Trigonal Ga3Al2SbN3As3 from first principles

Ga3Al2SbN3As3 was derived from GaAlNAs (P3m1; itself made from GaN by substitution) by replacing 33.3% of the Al by Sb in an ordered pattern.

Method
Structure relaxed by r2SCAN in the program VASP. Relaxed separately: PBEsol (VASP) and the machine-learned potential PET-MAD-S 1.6+D3(BJ).

Computing times, on virtual CPUs of a shared Intel Xeon server
Method | k-points | One run
r2SCAN (VASP) | 4×5×5 | 4.6 min on 1 CPU
PBEsol (VASP) | 4×5×5 | 2.3 min on 1 CPU
HSEsol (VASP) | 2×3×3 | 5.8 min on 6 CPUs
PET-MAD-S 1.6+D3(BJ) | n/a | under 1 s on 1 CPU
One run is the wall time to compute the 12-atom cell from scratch, at fixed geometry with those k-points, plus any analysis of its bands, orbitals and charges, which differs between methods.

Structure
The crystal is trigonal, P31m (No. 157), with a = 6.101 Å, c = 6.476 Å. Its sites are N 1a (0, 0, 0.453), 2b (1/3, 2/3, 0.360); Sb 1a (0, 0, 0.015); Al 2b (1/3, 2/3, 0.069); Ga 3c (0, 0.3266, 0.460); As 3c (0, 0.3734, 0.848). Al has 3 As at 2.40 and 1 N at 1.88 Å; Ga has 1 As at 2.53 and 3 N at 1.99 to 2.16 Å; Sb has 3 As at 2.52 Å.

Properties
Formation energy (eV/atom): r2SCAN gives −0.074, PBEsol gives −0.032, PET-MAD-S 1.6+D3(BJ) gives −0.080
Volume per atom (Å³): r2SCAN gives 17.39, PBEsol gives 16.88, PET-MAD-S 1.6+D3(BJ) gives 16.93
Highest TO phonon at Γ (cm⁻¹): PBEsol gives 635, PET-MAD-S 1.6+D3(BJ) gives 651

It has no band gap in r2SCAN.

Stability
At 0 K, PBEsol finds it unstable against strain.